Relaxed structures: Hf2ZrSnS8

The Zr and Hf atoms of Hf2ZrSnS8 were arranged in different patterns on the sites that they share. All patterns used one cell of 24 atoms with 6 of these sites, and the atoms and the lattice relaxed.

Hf2ZrSnS8 (P-1), C2/m order, relaxed in r2SCAN+D3(BJ) (VASP):
{"group": "P-1", "cell": {"a": 3.64, "b": 6.956, "c": 11.284, "alpha": 84.45, "beta": 80.73, "gamma": 74.85}, "sites": [["Hf", "2i", 0.494, 0.261, 0.751], ["S", "2i", 0.1188, 0.1534, 0.6087], ["S", "2i", 0.1249, 0.6445, 0.1054], ["S", "2i", 0.3757, 0.6031, 0.6457], ["S", "2i", 0.379, 0.0957, 0.1465], ["Sn", "1a", 0, 0, 0], ["Zr", "1g", 0, 0.5, 0.5]]}

Hf2ZrSnS8 (P-1), C2/m order, relaxed in rev-vdW-DF2 (VASP):
{"group": "P-1", "cell": {"a": 3.64, "b": 6.926, "c": 11.261, "alpha": 84.82, "beta": 80.7, "gamma": 74.79}, "sites": [["Hf", "2i", 0.4923, 0.2648, 0.7506], ["S", "2i", 0.1202, 0.1516, 0.6075], ["S", "2i", 0.1283, 0.6382, 0.1051], ["S", "2i", 0.3729, 0.6086, 0.6459], ["S", "2i", 0.377, 0.097, 0.1495], ["Sn", "1a", 0, 0, 0], ["Zr", "1g", 0, 0.5, 0.5]]}

Hf2ZrSnS8 (P-1), P-1 order, relaxed in rev-vdW-DF2 (VASP):
{"group": "P-1", "cell": {"a": 6.929, "b": 7.279, "c": 11.266, "alpha": 99.3, "beta": 90.29, "gamma": 105.2}, "sites": [["Hf", "1f", 0.5, 0, 0.5], ["Hf", "1h", 0.5, 0.5, 0.5], ["Hf", "2i", 0.2668, 0.1293, 0.2504], ["S", "2i", 0.0953, 0.9863, 0.8499], ["S", "2i", 0.0982, 0.4872, 0.8514], ["S", "2i", 0.1547, 0.386, 0.3943], ["S", "2i", 0.1548, 0.8887, 0.3943], ["S", "2i", 0.3633, 0.364, 0.1041], ["S", "2i", 0.3634, 0.8697, 0.1043], ["S", "2i", 0.3877, 0.2575, 0.6421], ["S", "2i", 0.3902, 0.7584, 0.6432], ["Sn", "2i", 0.0001, 0.7501, 0], ["Zr", "2i", 0.2689, 0.6294, 0.2489]]}

Hf2ZrSnS8 (P1), P1 order, relaxed in rev-vdW-DF2 (VASP):
24
Lattice="-6.6832 1.8185 0.1296 0.0016 7.28 0.0002 -0.7704 -1.8204 -11.0885" pbc="T T T"
Sn -7.442 3.638 -10.956
S -3.113 1.84 -9.889
S -3.106 5.44 -9.894
S -6.676 1.815 -9.321
S -6.691 5.46 -9.308
Zr -2.374 -0.002 -8.298
Hf -2.355 3.642 -8.282
S -4.569 3.654 -7.067
S -4.587 -0.016 -7.049
S -1.486 1.83 -6.71
S -1.5 5.448 -6.692
Zr -3.726 1.821 -5.475
Hf -3.726 5.457 -5.475
S -5.958 5.458 -4.256
S -5.973 1.82 -4.239
S -2.888 3.654 -3.885
S -2.886 7.263 -3.889
Hf -5.102 3.641 -2.674
Hf -5.1 7.277 -2.675
S -0.756 1.823 -1.644
S -0.753 5.458 -1.646
S -4.334 1.817 -1.09
S -4.341 5.46 -1.085
Sn -6.667 1.818 0.125

Hf2ZrSnS8 (P1), Cm order, relaxed in r2SCAN+D3(BJ) (VASP):
24
Lattice="-6.7124 1.8184 0.1058 0.0011 7.2774 0.0004 -0.8137 -1.8201 -11.1139" pbc="T T T"
S -3.12 1.819 -9.937
S -3.119 5.457 -9.937
S -6.75 1.817 -9.398
S -6.749 5.456 -9.398
Zr -2.395 -0.001 -8.318
Zr -2.395 3.638 -8.318
S -4.604 -0.001 -7.056
S -4.603 3.638 -7.056
S -1.554 1.818 -6.711
S -1.553 5.457 -6.71
Hf -3.768 1.819 -5.494
Hf -3.768 5.457 -5.494
S -5.986 1.819 -4.268
S -5.985 5.457 -4.267
S -2.95 3.638 -3.924
S -2.949 7.276 -3.924
Hf -5.15 3.638 -2.698
Hf -5.15 7.276 -2.697
S -0.745 1.82 -1.62
S -0.744 5.458 -1.62
S -4.394 1.818 -1.116
S -4.393 5.457 -1.115
Sn -6.688 1.818 0.101
Sn -6.688 5.457 0.101

Hf2ZrSnS8 (P1), Cm order, relaxed in rev-vdW-DF2 (VASP):
24
Lattice="-6.6854 1.8182 0.1302 0.0015 7.2783 0.0003 -0.7698 -1.8202 -11.0935" pbc="T T T"
S -3.113 1.819 -9.912
S -3.112 5.458 -9.911
S -6.68 1.817 -9.32
S -6.68 5.456 -9.32
Zr -2.383 -0.001 -8.295
Zr -2.382 3.639 -8.295
S -4.593 0 -7.035
S -4.592 3.639 -7.035
S -1.508 1.818 -6.689
S -1.507 5.457 -6.689
Hf -3.728 1.819 -5.473
Hf -3.728 5.458 -5.473
S -5.96 1.819 -4.253
S -5.959 5.458 -4.253
S -2.887 3.638 -3.9
S -2.886 7.277 -3.9
Hf -5.098 3.638 -2.679
Hf -5.098 7.277 -2.679
S -0.747 1.82 -1.646
S -0.746 5.459 -1.645
S -4.33 1.818 -1.093
S -4.33 5.457 -1.093
Sn -6.657 1.818 0.128
Sn -6.657 5.457 0.128
